Ga4P2AsSb (Pmm2)

This crystal was built from In4P2AsSb (Pmm2; itself made from In2PAs by substitution) by replacing In by Ga.

Structure relaxed by PBEsol in the program VASP. Also run on that structure: the hybrid HSE06 (VASP) and r2SCAN+D3(BJ) (GPAW). Relaxed separately: the machine-learned potential SevenNet-l3i5.

Computing times, on virtual CPUs of a shared server
Method | k-points | One run
PBEsol (VASP) | 6×3×4 | not given
r2SCAN+D3(BJ) (GPAW) | 6×3×4 | 2.8 min on 2 CPUs
HSE06 (VASP) | 3×2×2 | not given
SevenNet-l3i5 | n/a | under 1 s on 1 CPU
One run is the wall time to compute the 8-atom cell from scratch, at fixed geometry with those k-points, plus any analysis of its bands, orbitals and charges, which differs between methods.

The formation energy's elemental references include orthorhombic P.

{"space_group": "Pmm2 (No. 25)", "abc_angstrom": [4.002, 8.009, 5.652], "angles": [90, 90, 90], "sites": [["P", "2g", 0, 0.2422, 0.4997], ["As", "1c", 0.5, 0, 0.9995], ["Ga", "1a", 0, 0, 0.2504], ["Ga", "2h", 0.5, 0.237, 0.7321], ["Ga", "1b", 0, 0.5, 0.2864], ["Sb", "1d", 0.5, 0.5, 0]]}

Property | Method and value
Band gap (eV) | PBEsol gives 0.36, HSE06 gives 1.26, r2SCAN+D3(BJ) gives 0.83
Formation energy (eV/atom) | PBEsol gives −0.264, SevenNet-l3i5 gives −0.304
Volume per atom (Å³) | PBEsol gives 22.64, SevenNet-l3i5 gives 23.50
Bulk modulus (GPa) | SevenNet-l3i5 gives 61
Harmonic-mean electron mass (m_e) | PBEsol gives 0.058

In PBEsol the gap is direct; the valence edge is mainly Sb p and Ga p; the conduction edge is mainly Ga s and P s.

At 0 K, SevenNet-l3i5 finds no imaginary vibration in a supercell of 32 atoms.